Trigonal La2GeCl2 from first principles

This crystal was modelled from La2GeI2 (R-3m) by replacing I by Cl.

VASP relaxed the cell in r2SCAN+D3(BJ), with PBE PAW potentials (Cl, Ge_d, La), a 500 eV cutoff, Gaussian smearing of 0.02 eV. That geometry also served for all-electron LDA (VWN) (FLEUR). A copy was also relaxed with rev-vdW-DF2 (VASP) and the machine-learned potential MACE-MPA-0+D3(BJ).

Computing times, on virtual CPUs of a shared Intel Xeon server
Method | k-points | One run
r2SCAN+D3(BJ) (VASP) | 7×7×7 | not given
rev-vdW-DF2 (VASP) | 7×7×7 | not given
LDA (VWN) (FLEUR) | 7×7×7 | 4 min on 1 CPU
HSE06 (PySCF) | 4×4×4 | not given
MACE-MPA-0+D3(BJ) | n/a | under 1 s on 1 CPU
One run is the wall time to compute the 5-atom cell from scratch, at fixed geometry with those k-points, plus any analysis of its bands, orbitals and charges, which differs between methods.

Property | r2SCAN+D3(BJ) | rev-vdW-DF2 | MACE-MPA-0+D3(BJ) | LDA (VWN)
Band gap (eV) | 0.59 | 0.36 | n/a | 0.34
Formation energy (eV/atom) | −2.001 | −1.814 | −1.820 | n/a
Volume per atom (Å³) | 30.58 | 30.35 | 29.35 | n/a
Bulk modulus (GPa) | 27 | 27 | 30 | n/a
Harmonic-mean electron mass (m_e) | 0.420 | 0.350 | n/a | 0.337
Harmonic-mean hole mass (m_e) | 0.88 | n/a | n/a | 0.81
Shear modulus (GPa) | 15 | 16 | 14 | n/a
Highest TO phonon at Γ (cm⁻¹) | n/a | 201 | 214 | n/a

In r2SCAN+D3(BJ) the gap is indirect; the valence edge is mainly Ge p and La d; the conduction edge is mainly La d.

At 0 K, rev-vdW-DF2 finds no imaginary vibration at the zone centre.

data_La2GeCl2
_symmetry_space_group_name_H-M 'R-3m'
_symmetry_Int_Tables_number 166
_cell_length_a 4.361
_cell_length_b 4.361
_cell_length_c 27.857
_cell_angle_alpha 90
_cell_angle_beta 90
_cell_angle_gamma 120
loop_
_atom_site_label
_atom_site_fract_x
_atom_site_fract_y
_atom_site_fract_z
Ge1 0 0 0
Cl1 0 0 0.2161
La1 0 0 0.395

La has 3 Cl at 2.96 and 3 Ge at 3.05 Å.